Relaxed structures: FeNiBAs

In FeNiBAs at 6 GPa, every Fe atom was replaced by Cr or Mn. Each began in the structure of FeNiBAs, and the atoms and the lattice relaxed at 6 GPa within its symmetry.

CrNiBAs (Pm), at 6 GPa, relaxed in PBEsol (VASP):
{"group": "Pm", "cell": {"a": 5.324, "b": 2.962, "c": 5.859, "beta": 109.23}, "sites": [["As", "1a", 0.4038, 0, 0.3282], ["As", "1a", 0.8888, 0, 0.2206], ["B", "1b", 0.0419, 0.5, 0.835], ["B", "1b", 0.4805, 0.5, 0.6529], ["Cr", "1a", 0.1949, 0, 0.6575], ["Cr", "1b", 0.773, 0.5, 0.4755], ["Ni", "1a", 0.7761, 0, 0.8213], ["Ni", "1b", 0.4409, 0.5, 0.0089]]}

MnNiBAs (Pm), at 6 GPa, spin-polarized, relaxed in PBEsol (VASP):
{"group": "Pm", "cell": {"a": 5.324, "b": 2.958, "c": 5.78, "beta": 108.57}, "sites": [["As", "1a", 0.4041, 0, 0.3216], ["As", "1a", 0.8882, 0, 0.2306], ["B", "1b", 0.041, 0.5, 0.8223], ["B", "1b", 0.484, 0.5, 0.6592], ["Mn", "1a", 0.1974, 0, 0.6549], ["Mn", "1b", 0.7621, 0.5, 0.4768], ["Ni", "1a", 0.7793, 0, 0.8283], ["Ni", "1b", 0.4439, 0.5, 0.0062]]}
